Sn2SiGe2 (Cm)

The starting structure is that of Ge (Fd-3m), with 2/5 of the Ge replaced by Sn and 1/5 of the Ge replaced by Si in one ordered arrangement.

Structure relaxed by r2SCAN in our DFT code. Relaxed separately: PBEsol (our DFT code) and the machine-learned potential PET-MAD-S 1.6.

Computing times, on virtual CPUs of a shared AMD EPYC server
Method | k-points | One run
r2SCAN (our DFT code) | 7×5×7 | 1.9 min on 2 CPUs
r2SCAN (VASP) | 7×5×7 | not given
PBEsol (our DFT code) | 7×5×7 | 75 s on 2 CPUs
r2SCAN+rVV10 (VASP) | 7×5×7 | not given
TM (VASP) | 7×5×7 | not given
HISS (our DFT code) | 7×5×7 | 86 s on 12 CPUs
HSE06 (our DFT code) | 7×5×7 | 85 s on 12 CPUs
PET-MAD-S 1.6 | n/a | under 1 s on 1 CPU
One run is the wall time to compute the 10-atom cell from scratch, at fixed geometry with those k-points, plus any analysis of its bands, orbitals and charges, which differs between methods.

The hardness isn't simulated, but is estimated as 0.151 times the shear modulus, by Teter's empirical rule. In tests on known covalent crystals, that was typically within 20% of the measured hardness, and at times 50% off. It leaves out the hardening of real samples by alloying, dopants and other defects. The density of states is a broadened average over interpolated bands, and can be 20% or more from the value at the Fermi level itself.

The crystal is monoclinic (Cm). Its primitive cell in JSON:
{"lattice_angstrom": [[0.0, -4.2231, 0.0], [-1.643, 0.0, 5.7531], [-9.3757, 2.1116, -5.7328]], "species": ["Si", "Si", "Ge", "Ge", "Ge", "Ge", "Sn", "Sn", "Sn", "Sn"], "fractional": [[0.9878, 0.9757, 0.9756], [0.7069, 0.9386, 0.4138], [0.8047, 0.8288, 0.6093], [0.9016, 0.1586, 0.8032], [0.4069, 0.3967, 0.8138], [0.4937, 0.7607, 0.9875], [0.0894, 0.3165, 0.1787], [0.5992, 0.6217, 0.1983], [0.2021, 0.1828, 0.4043], [0.3078, 0.5699, 0.6155]]}

At 0 K, PBEsol finds no imaginary vibration at the zone centre. In r2SCAN it is unstable against its elements.

Property | r2SCAN | PBEsol | PET-MAD-S 1.6
Formation energy (eV/atom) | 0.092 | 0.080 | 0.091
Bulk modulus (GPa) | n/a | 57 | 54
Vickers hardness estimate (GPa) | n/a | 5.2 | 4.7
Density of states within 0.4 eV of E_F (states/eV per atom) | 0.06 | 0.10 | n/a